Relaxed structures: CsLaCdS3

Superlattices of CsLaCdS3 and CsScCdS3 were built with (001) interfaces. Each has n planes of La and then n of Sc, and n was varied. Each stands free: its atoms and lattice relaxed, so the two kinds of layer share one in-plane lattice. The two pure crystals are given unstrained, in the same structure.

CsLaCdS3 (Cmcm), relaxed in r2SCAN (VASP):
{"group": "Cmcm", "cell": {"a": 4.33, "b": 15.476, "c": 11.266}, "sites": [["Cd", "4c", 0, 0.4602, 0.25], ["Cs", "4c", 0, 0.26, 0.75], ["La", "4a", 0, 0, 0], ["S", "4c", 0, 0.0557, 0.25], ["S", "8f", 0, 0.3816, 0.0565]]}

CsLaCdS3 (Cmcm), relaxed in PBEsol (VASP):
{"group": "Cmcm", "cell": {"a": 4.276, "b": 15.212, "c": 11.082}, "sites": [["Cd", "4c", 0, 0.4625, 0.25], ["Cs", "4c", 0, 0.2582, 0.75], ["La", "4a", 0, 0, 0], ["S", "4c", 0, 0.0592, 0.25], ["S", "8f", 0, 0.3805, 0.0565]]}

CsLaCdS3 (Cmcm), relaxed in SOGGA (VASP):
{"group": "Cmcm", "cell": {"a": 4.259, "b": 15.144, "c": 11.026}, "sites": [["Cd", "4c", 0, 0.4631, 0.25], ["Cs", "4c", 0, 0.2575, 0.75], ["La", "4a", 0, 0, 0], ["S", "4c", 0, 0.0598, 0.25], ["S", "8f", 0, 0.3803, 0.0565]]}

CsLaCdS3 (Cmcm), relaxed in LDA (Quantum ESPRESSO):
{"group": "Cmcm", "cell": {"a": 4.228, "b": 14.806, "c": 10.954}, "sites": [["Cd", "4c", 0, 0.4612, 0.25], ["Cs", "4c", 0, 0.2589, 0.75], ["La", "4a", 0, 0, 0], ["S", "4c", 0, 0.0601, 0.25], ["S", "8f", 0, 0.3771, 0.0563]]}

Cs2LaScCd2S6 (C2/m), 1 + 1 superlattice, relaxed in PBEsol (VASP):
{"group": "C2/m", "cell": {"a": 15.287, "b": 4.106, "c": 10.641, "beta": 91.01}, "sites": [["Cd", "4i", 0.0421, 0.5, 0.2436], ["Cs", "4i", 0.2402, 0.5, 0.7592], ["La", "2c", 0, 0, 0.5], ["S", "4i", 0.0564, 0, 0.7656], ["S", "4i", 0.1103, 0.5, 0.0369], ["S", "4i", 0.1236, 0.5, 0.4468], ["Sc", "2a", 0, 0, 0]]}

Cs2LaScCd2S6 (C2/m), 1 + 1 superlattice, relaxed in SOGGA (VASP):
{"group": "C2/m", "cell": {"a": 15.215, "b": 4.089, "c": 10.587, "beta": 91.12}, "sites": [["Cd", "4i", 0.0414, 0.5, 0.2436], ["Cs", "4i", 0.2411, 0.5, 0.7591], ["La", "2c", 0, 0, 0.5], ["S", "4i", 0.0573, 0, 0.7657], ["S", "4i", 0.1106, 0.5, 0.037], ["S", "4i", 0.124, 0.5, 0.4469], ["Sc", "2a", 0, 0, 0]]}

Cs2LaScCd2S6 (C2/m), 1 + 1 superlattice, relaxed in LDA (Quantum ESPRESSO):
{"group": "C2/m", "cell": {"a": 14.91, "b": 4.052, "c": 10.507, "beta": 91.3}, "sites": [["Cd", "4i", 0.0436, 0.5, 0.2442], ["Cs", "4i", 0.2399, 0.5, 0.7594], ["La", "2c", 0, 0, 0.5], ["S", "4i", 0.0572, 0, 0.7664], ["S", "4i", 0.1125, 0.5, 0.0369], ["S", "4i", 0.1273, 0.5, 0.4479], ["Sc", "2a", 0, 0, 0]]}

Cs2LaScCd2S6 (Amm2), 2 + 2 superlattice, relaxed in PBEsol (VASP):
{"group": "Amm2", "cell": {"a": 21.303, "b": 4.105, "c": 15.299}, "sites": [["Cd", "2a", 0, 0, 0.5437], ["Cd", "2b", 0.5, 0, 0.5384], ["Cd", "4c", 0.2593, 0, 0.4581], ["Cs", "2a", 0, 0, 0.2616], ["Cs", "2b", 0.5, 0, 0.2572], ["Cs", "4c", 0.2603, 0, 0.7405], ["La", "4c", 0.1308, 0, 0.0009], ["S", "2a", 0, 0, 0.9433], ["S", "2b", 0.5, 0, 0.9421], ["S", "4c", 0.1012, 0, 0.6239], ["S", "4c", 0.1586, 0, 0.3773], ["S", "4c", 0.263, 0, 0.0566], ["S", "4c", 0.3634, 0, 0.3896], ["S", "4c", 0.3972, 0, 0.6099], ["Sc", "4c", 0.3808, 0, 0.9999]]}

CsScCdS3 (Cmcm), relaxed in PBEsol (VASP):
{"group": "Cmcm", "cell": {"a": 3.928, "b": 15.359, "c": 10.266}, "sites": [["Cd", "4c", 0, 0.4561, 0.25], ["Cs", "4c", 0, 0.2594, 0.75], ["S", "4c", 0, 0.0574, 0.25], ["S", "8f", 0, 0.388, 0.0345], ["Sc", "4a", 0, 0, 0]]}

CsScCdS3 (Cmcm), relaxed in SOGGA (VASP):
{"group": "Cmcm", "cell": {"a": 3.911, "b": 15.285, "c": 10.211}, "sites": [["Cd", "4c", 0, 0.4568, 0.25], ["Cs", "4c", 0, 0.2584, 0.75], ["S", "4c", 0, 0.0583, 0.25], ["S", "8f", 0, 0.3875, 0.0345], ["Sc", "4a", 0, 0, 0]]}
